Ru2CoNiSi8 (P2/m)

The starting structure is that of CoSi2 (Fm-3m), with 1/2 of the Co replaced by Ru and 1/4 of the Co replaced by Ni in one ordered arrangement.

How was it computed?
The geometry is from LDA (VASP, 450 eV cutoff) under symmetry constraints. Values from the machine-learned potential PET-OMat-S follow a separate relaxation.

Computing times, on virtual CPUs of a shared server
Method | k-points | One run
LDA (VASP) | 5×9×6 | 2.8 min on 2 CPUs
r2SCAN+rVV10 (VASP) | 5×9×6 | 9.1 min on 8 CPUs
PET-OMat-S | n/a | under 1 s on 1 CPU
One run is the wall time to compute the 12-atom cell from scratch, at fixed geometry with those k-points, plus any analysis of its bands, orbitals and charges, which differs between methods.

A machine-learned potential finds that this structure, once disturbed, distorts and gains at least 35 meV per atom. The density of states is a broadened average over interpolated bands, and can be 20% or more from the value at the Fermi level itself. The properties listed below are for a state with no moment on Co or Ni.

Where are the atoms?
The crystal is monoclinic (P2/m). Its primitive cell in JSON:
{"lattice_angstrom": [[6.9114, 0.0, 0.1207], [0.0, 3.7827, 0.0], [-2.1899, 0.0, 6.1831]], "species": ["Si", "Si", "Si", "Si", "Si", "Si", "Si", "Si", "Co", "Ni", "Ru", "Ru"], "fractional": [[0.3774, 0.5, 0.629], [0.1558, 0.5, 0.8856], [0.3778, 0.0, 0.1221], [0.1523, 0.0, 0.3833], [0.8477, 0.0, 0.6167], [0.6222, 0.0, 0.8779], [0.8442, 0.5, 0.1144], [0.6226, 0.5, 0.371], [0.5, 0.5, 0.0], [0.5, 0.0, 0.5], [0.0, 0.0, 0.0], [0.0, 0.5, 0.5]]}

What does the calculation predict?
Method | Formation energy (eV/atom) | Volume per atom (Å³) | Bulk modulus (GPa) | Density of states within 0.4 eV of E_F (states/eV per atom)
LDA | −0.440 | 13.55 | n/a | 0.37
PET-OMat-S | −0.345 | 14.18 | 157 | n/a

It has no band gap in LDA.

What is known of its stability?
At 0 K, PET-OMat-S finds it unstable, with imaginary vibration at the zone centre (down to 115i cm⁻¹).